Relaxed structures: GaAlAs2

One point defect at a time was put into GaAlAs2: As vacancy (next to 1 Al and 3 Ga); F interstitial. The perfect cell has 28 atoms. Its lattice was held, and the atoms relaxed.

A neutral As vacancy (next to 1 Al and 3 Ga) in GaAlAs2 (R3m), 28-atom cell, relaxed in PBEsol (GPAW):
{"group": "R3", "cell": {"a": 10.643, "c": 19.697}, "sites": [["Al", "3a", 0, 0, 0.2752], ["Al", "9b", 0.0456, 0.8092, 0.9513], ["Al", "9b", 0.1401, 0.4279, 0.2873], ["As", "3a", 0, 0, 0.6602], ["As", "9b", 0.0468, 0.8123, 0.3239], ["As", "9b", 0.0519, 0.8081, 0.826], ["As", "9b", 0.1414, 0.4227, 0.1615], ["As", "9b", 0.1458, 0.4337, 0.6634], ["Ga", "3a", 0, 0, 0.7849], ["Ga", "9b", 0.0506, 0.8133, 0.4516], ["Ga", "9b", 0.1655, 0.4581, 0.7912]]}

A neutral F interstitial in GaAlAs2 (R3m), 28-atom cell, relaxed in PBEsol (GPAW):
{"group": "R3", "cell": {"a": 10.643, "c": 19.697}, "sites": [["Al", "3a", 0, 0, 0.2902], ["Al", "9b", 0.0408, 0.8325, 0.9554], ["Al", "9b", 0.1525, 0.4247, 0.2905], ["As", "3a", 0, 0, 0.1647], ["As", "3a", 0, 0, 0.6631], ["As", "9b", 0.0305, 0.7951, 0.3278], ["As", "9b", 0.0449, 0.8072, 0.8311], ["As", "9b", 0.1285, 0.412, 0.6686], ["As", "9b", 0.1436, 0.432, 0.1656], ["F", "3a", 0, 0, 0.931], ["Ga", "3a", 0, 0, 0.7871], ["Ga", "9b", 0.0442, 0.8076, 0.4525], ["Ga", "9b", 0.1402, 0.4258, 0.7918]]}
